Tetragonal Ba2EuBr6 from first principles

The starting structure is that of BaSr2I6 (P42/mnm), with Ba replaced by Eu, Sr replaced by Ba, and I replaced by Br.

VASP relaxed the atoms and the lattice in PBE+U, with PBE PAW potentials (Br, Ba_sv_GW, Eu), a 520 eV cutoff, Gaussian smearing of 0.05 eV, U = 6 eV on Eu f and 3×3×2 k-points along the computed cell's own vectors. The spins are collinear and spin–orbit coupling is left out, so no moment has an orbital part. An atom's moment is the part within a sphere round it, so the atoms' moments needn't add up to the cell's. In a test, a search of spin orders like the one below ended with antiparallel spins for three in four known antiferromagnets, and with parallel ones for seven in eight ferromagnets.

Computing times, on virtual CPUs of a shared server
Method | k-points | Work | Runs | Total CPU time
PBE+U (VASP) | 3×3×2 | 1 cell of 18 atoms, relaxed | 3 | 2.6 h
A total includes any relaxation, mostly from another method's geometry, and further runs for band edges, spin states, other properties or references, whose cells and meshes can differ.

The PBE+U formation energy is against the pure elements, each relaxed by the same method. It includes the fitted corrections of Wang et al. (2021) that the Materials Project uses: −0.534 eV for each Br. In a test on known compounds, such values lay typically 0.05 eV per atom from measured enthalpies, and over 0.18 in one case of ten. It doesn't show whether the crystal is stable against other compounds.

Net spin moment of the 18-atom cell: PBE+U gives 14.00 μB
Formation energy: PBE+U gives −2.520 eV/atom
Volume: PBE+U gives 44.40 Å³ per atom

In PBE+U the state given has parallel spins, and a gap at the computed k-points. Its spins started with sizes of 7 μB on Eu. The crystal was first relaxed from a start with parallel spins, and one other pattern of signs was then tried at that geometry. The first state is the one given. The other had antiparallel spins that cancel, and lay within 1 meV per atom of Eu of it, above or below. So small a difference leaves the true order open. The relaxation kept the symmetry of the atoms and their starting spins. Any distortions of under 0.02 Å were then averaged out.

The crystal is tetragonal, P42/mnm (No. 136), with a = 7.373 Å, c = 14.702 Å. These and the sites are of the conventional cell, and the computed one has 18 atoms.

Element | Site | Position | Spin moment in PBE+U (μB)
Br | 8j | 0.3096, 0.3096, 0.3406 | −0.01
Br | 4f | 0.2964, 0.2964, 0 | −0.01
Ba | 4e | 0, 0, 0.3335 | 0.00
Eu | 2a | 0, 0, 0 | 6.74